Relaxed structures: SbVC2

In a sheet of SbVC2, every V atom was replaced by Nb or Ta. Each began in the structure of SbVC2, and the atoms and the in-plane lattice relaxed within its symmetry.

A sheet of SbVC2, relaxed in PBEsol (GPAW):
4
Lattice="3.2641 0 0 -1.632 2.8268 0 0 0 16.4067" pbc="T T F"
Sb 0 0 6.503
C 1.632 0.942 7.572
V 1.632 0.942 9.529
C 0 1.885 9.899

A sheet of SbNbC2, relaxed in PBEsol (GPAW):
4
Lattice="3.3747 0 0 -1.6873 2.9226 0 0 0 16.5123" pbc="T T F"
Sb 0 0 6.489
C 1.687 0.974 7.519
Nb 1.687 0.974 9.621
C 0 1.948 10.13

A sheet of SbTaC2, relaxed in PBEsol (GPAW):
4
Lattice="3.3781 0 0 -1.689 2.9255 0 0 0 16.5123" pbc="T T F"
Sb 0 0 6.488
C 1.689 0.975 7.515
Ta 1.689 0.975 9.614
C 0 1.95 10.142

A sheet of SbNbC2, held on the lattice of SbVC2, relaxed in PBEsol (GPAW):
4
Lattice="3.2642 0 0 -1.6321 2.8268 0 0 0 16.4067" pbc="T T F"
Sb 0 0 6.372
C 1.632 0.942 7.438
Nb 1.632 0.942 9.542
C 0 1.885 10.153
